Relaxed structures: Sc4AlN5

One point defect at a time was put into Sc4AlN5: N vacancy (next to 2 Al and 4 Sc); N vacancy (next to 6 Sc); Sc vacancy (site 1 of 2). The perfect cell has 30 atoms. Its lattice was held, and the atoms relaxed.

A neutral N vacancy (next to 2 Al and 4 Sc) in Sc4AlN5 (C2/m), 30-atom cell, relaxed in PBE (VASP):
29
Lattice="5.2011 -4.7091 0.014 5.2011 4.7091 0.014 -3.7646 0 6.7079" pbc="T T T"
N 5.204 -1.57 0.031
N 5.204 1.57 0.031
Sc 3.79 -3.137 0.709
Sc 3.756 0 0.66
Sc 3.79 3.137 0.709
N 2.393 -1.564 1.421
N 7.572 0 1.436
N 2.393 1.564 1.421
Sc 6.19 -1.626 2.025
Sc 6.19 1.626 2.025
Sc 0.952 0 2.05
N 4.65 -3.145 2.743
N 4.65 3.145 2.743
Al 8.5 0 3.349
Al 3.257 -1.661 3.417
Al 3.257 1.661 3.417
N 1.99 -3.151 3.986
N 2.008 0 3.982
N 1.99 3.151 3.986
Sc 0.482 -1.569 4.683
Sc 5.696 0 4.741
Sc 0.482 1.569 4.683
N 4.257 -1.561 5.285
N -0.924 0 5.346
N 4.257 1.561 5.285
Sc 2.862 -3.143 6.026
Sc 2.859 0 6.04
Sc 2.862 3.143 6.026
N 6.63 0 6.712

A neutral N vacancy (next to 6 Sc) in Sc4AlN5 (C2/m), 30-atom cell, relaxed in PBE (VASP):
{"group": "C2/m", "cell": {"a": 10.402, "b": 9.418, "c": 7.692, "beta": 119.15}, "sites": [["Al", "2c", 0, 0, 0.5], ["Al", "4h", 0, 0.3334, 0.5], ["N", "4g", 0, 0.3314, 0], ["N", "4i", 0.0931, 0.5, 0.4076], ["N", "4i", 0.1955, 0, 0.7925], ["N", "8j", 0.0936, 0.1657, 0.4059], ["N", "8j", 0.1974, 0.3335, 0.7927], ["Sc", "4i", 0.1023, 0.5, 0.9001], ["Sc", "4i", 0.2082, 0, 0.3146], ["Sc", "8j", 0.1013, 0.1714, 0.8899], ["Sc", "8j", 0.1982, 0.332, 0.3004]]}

A neutral Sc vacancy (site 1 of 2) in Sc4AlN5 (C2/m), 30-atom cell, spin-polarized, relaxed in PBE (VASP):
29
Lattice="5.2011 -4.7091 0.014 5.2011 4.7091 0.014 -3.7646 0 6.7079" pbc="T T T"
N 0.033 0 0.134
Sc 3.763 -3.148 0.675
Sc 3.755 0 0.67
Sc 3.763 3.148 0.675
N 2.361 -1.569 1.364
N 7.577 0 1.422
N 2.361 1.569 1.364
Sc 6.137 -1.534 2.121
Sc 0.956 0 2.069
Sc 6.137 1.534 2.121
N 4.684 -3.113 2.741
N 4.576 0 2.68
N 4.684 3.113 2.741
Al 3.39 -1.521 3.427
Al 8.463 0 3.415
Al 3.39 1.521 3.427
N 2.11 -3.048 3.929
N 2.11 3.048 3.929
N 2.002 0 4.01
Sc 0.49 -1.631 4.68
Sc 0.49 1.631 4.68
N -0.956 0 5.292
N 4.192 -1.642 5.358
N 4.192 1.642 5.358
Sc 2.794 -3.176 6.006
Sc 2.915 0 5.996
Sc 2.794 3.176 6.006
N 1.414 -1.578 6.704
N 1.414 1.578 6.704
